Relaxed structures: BaSrRu2O6

A uniaxial stress strained BaSrRu2O6 along [001]. Positive strain is tensile. Indices refer to the conventional cell of the ordered crystal (Amm2). The atoms and the rest of the lattice relaxed, so that the only stress is the imposed one.

BaSrRu2O6 (Amm2), relaxed in PBEsol (VASP):
{"group": "Amm2", "cell": {"a": 7.461, "b": 3.247, "c": 10.324}, "sites": [["Ba", "2b", 0.5, 0, 0.2478], ["O", "2a", 0, 0, 0.0568], ["O", "2b", 0.5, 0, 0.9562], ["O", "4c", 0.1982, 0, 0.3829], ["O", "4c", 0.2839, 0, 0.6146], ["Ru", "4c", 0.2459, 0, 0.998], ["Sr", "2a", 0, 0, 0.7482]]}

BaSrRu2O6 (Amm2), -0.5% uniaxial strain along [001], relaxed in PBEsol (VASP):
{"group": "Amm2", "cell": {"a": 7.475, "b": 3.249, "c": 10.273}, "sites": [["Ba", "2b", 0.5, 0, 0.2479], ["O", "2a", 0, 0, 0.0562], ["O", "2b", 0.5, 0, 0.9566], ["O", "4c", 0.1983, 0, 0.3826], ["O", "4c", 0.2837, 0, 0.6149], ["Ru", "4c", 0.2459, 0, 0.9981], ["Sr", "2a", 0, 0, 0.7482]]}

BaSrRu2O6 (Amm2), +0.5% uniaxial strain along [001], relaxed in PBEsol (VASP):
{"group": "Amm2", "cell": {"a": 7.448, "b": 3.245, "c": 10.376}, "sites": [["Ba", "2b", 0.5, 0, 0.2477], ["O", "2a", 0, 0, 0.0572], ["O", "2b", 0.5, 0, 0.956], ["O", "4c", 0.198, 0, 0.3831], ["O", "4c", 0.2841, 0, 0.6143], ["Ru", "4c", 0.246, 0, 0.998], ["Sr", "2a", 0, 0, 0.7482]]}

BaSrRu2O6 (Amm2), +1% uniaxial strain along [001], relaxed in PBEsol (VASP):
{"group": "Amm2", "cell": {"a": 7.435, "b": 3.242, "c": 10.428}, "sites": [["Ba", "2b", 0.5, 0, 0.2476], ["O", "2a", 0, 0, 0.0577], ["O", "2b", 0.5, 0, 0.9557], ["O", "4c", 0.1979, 0, 0.3834], ["O", "4c", 0.2844, 0, 0.6141], ["Ru", "4c", 0.246, 0, 0.9979], ["Sr", "2a", 0, 0, 0.7482]]}

BaSrRu2O6 (Amm2), +1% uniaxial strain along [001], other dimensions held, relaxed in PBEsol (VASP):
{"group": "Amm2", "cell": {"a": 7.461, "b": 3.247, "c": 10.428}, "sites": [["Ba", "2b", 0.5, 0, 0.2477], ["O", "2a", 0, 0, 0.0573], ["O", "2b", 0.5, 0, 0.9559], ["O", "4c", 0.1983, 0, 0.3835], ["O", "4c", 0.2841, 0, 0.614], ["Ru", "4c", 0.246, 0, 0.998], ["Sr", "2a", 0, 0, 0.748]]}
